Relaxed structures: SrLaAlO4

In SrLaAlO4, one Al atom in 5 was replaced by Hg or Pb. All runs used one cell of 35 atoms, in which the atoms and the lattice relaxed.

Hg substituting for Al in SrLaAlO4 (I4mm), 1 in 5, spin-polarized, relaxed in r2SCAN (VASP):
{"group": "I4", "cell": {"a": 8.535, "c": 12.772}, "sites": [["Al", "8c", 0.091, 0.7017, 0.8919], ["Hg", "2a", 0, 0, 0.3875], ["La", "2a", 0, 0, 0.035], ["La", "8c", 0.0991, 0.6972, 0.5431], ["O", "2a", 0, 0, 0.209], ["O", "2a", 0, 0, 0.5793], ["O", "4b", 0, 0.5, 0.4018], ["O", "8c", 0.0889, 0.6956, 0.0618], ["O", "8c", 0.0981, 0.6977, 0.7384], ["O", "8c", 0.1022, 0.199, 0.9026], ["O", "8c", 0.109, 0.2183, 0.413], ["Sr", "2a", 0, 0, 0.7606], ["Sr", "8c", 0.1006, 0.6979, 0.2556]]}

Hg substituting for Al in SrLaAlO4 (I4mm), 1 in 5, spin-polarized, relaxed in PBEsol (Quantum ESPRESSO):
{"group": "I4", "cell": {"a": 8.512, "c": 12.668}, "sites": [["Al", "8c", 0.091, 0.7015, 0.8924], ["Hg", "2a", 0, 0, 0.3871], ["La", "2a", 0, 0, 0.0345], ["La", "8c", 0.0989, 0.6975, 0.5433], ["O", "2a", 0, 0, 0.2087], ["O", "2a", 0, 0, 0.5801], ["O", "4b", 0, 0.5, 0.4016], ["O", "8c", 0.0884, 0.6958, 0.0622], ["O", "8c", 0.0982, 0.6973, 0.7369], ["O", "8c", 0.1027, 0.1991, 0.9023], ["O", "8c", 0.1084, 0.2175, 0.4138], ["Sr", "2a", 0, 0, 0.7607], ["Sr", "8c", 0.1003, 0.6978, 0.2554]]}

Pb substituting for Al in SrLaAlO4 (I4mm), 1 in 5, spin-polarized, relaxed in r2SCAN (VASP):
{"group": "I4", "cell": {"a": 8.629, "c": 12.688}, "sites": [["Al", "8c", 0.0911, 0.703, 0.8929], ["La", "2a", 0, 0, 0.0339], ["La", "8c", 0.1016, 0.6914, 0.5424], ["O", "2a", 0, 0, 0.21], ["O", "2a", 0, 0, 0.5713], ["O", "4b", 0, 0.5, 0.401], ["O", "8c", 0.0799, 0.6984, 0.063], ["O", "8c", 0.0976, 0.6988, 0.7374], ["O", "8c", 0.1003, 0.1978, 0.9013], ["O", "8c", 0.1136, 0.2229, 0.4162], ["Pb", "2a", 0, 0, 0.3886], ["Sr", "2a", 0, 0, 0.7576], ["Sr", "8c", 0.1017, 0.6938, 0.256]]}

Pb substituting for Al in SrLaAlO4 (I4mm), 1 in 5, spin-polarized, relaxed in PBEsol (Quantum ESPRESSO):
{"group": "I4", "cell": {"a": 8.609, "c": 12.586}, "sites": [["Al", "8c", 0.0909, 0.7029, 0.0932], ["La", "2a", 0, 0, 0.2335], ["La", "8c", 0.1017, 0.6917, 0.7426], ["O", "2a", 0, 0, 0.4099], ["O", "2a", 0, 0, 0.7722], ["O", "4b", 0, 0.5, 0.1009], ["O", "8c", 0.0788, 0.6993, 0.2636], ["O", "8c", 0.0975, 0.698, 0.9359], ["O", "8c", 0.101, 0.1978, 0.1007], ["O", "8c", 0.1129, 0.2224, 0.6174], ["Pb", "2a", 0, 0, 0.5885], ["Sr", "2a", 0, 0, 0.9575], ["Sr", "8c", 0.1013, 0.6934, 0.4557]]}
